Relaxed structures: PtAu

Biaxial strain was applied to PtAu in the (0001) plane. Positive strain is tensile. Indices refer to the conventional cell of the ordered crystal (R-3m). On the cubic axes of the simpler crystal in which Pt and Au aren't told apart, (0001) is of the type {111}. The atoms and the rest of the lattice relaxed, so that the only stress is the imposed one.

PtAu (R-3m), -1.6% biaxial strain in the (0001) plane, relaxed in PBEsol (GPAW):
{"group": "R-3m", "cell": {"a": 2.772, "c": 14.335}, "sites": [["Au", "3b", 0, 0, 0.5], ["Pt", "3a", 0, 0, 0]]}

PtAu (R-3m), -0.8% biaxial strain in the (0001) plane, relaxed in PBEsol (GPAW):
{"group": "R-3m", "cell": {"a": 2.795, "c": 14.187}, "sites": [["Au", "3b", 0, 0, 0.5], ["Pt", "3a", 0, 0, 0]]}

PtAu (R-3m), +0.8% biaxial strain in the (0001) plane, relaxed in PBEsol (GPAW):
{"group": "R-3m", "cell": {"a": 2.84, "c": 13.922}, "sites": [["Au", "3b", 0, 0, 0.5], ["Pt", "3a", 0, 0, 0]]}

PtAu (R-3m), +1.6% biaxial strain in the (0001) plane, relaxed in PBEsol (GPAW):
{"group": "R-3m", "cell": {"a": 2.862, "c": 13.797}, "sites": [["Au", "3b", 0, 0, 0.5], ["Pt", "3a", 0, 0, 0]]}

PtAu (R-3m), +1.6% biaxial strain in the (0001) plane, other dimensions held, relaxed in PBEsol (GPAW):
{"group": "R-3m", "cell": {"a": 2.862, "c": 14.051}, "sites": [["Au", "3b", 0, 0, 0.5], ["Pt", "3a", 0, 0, 0]]}
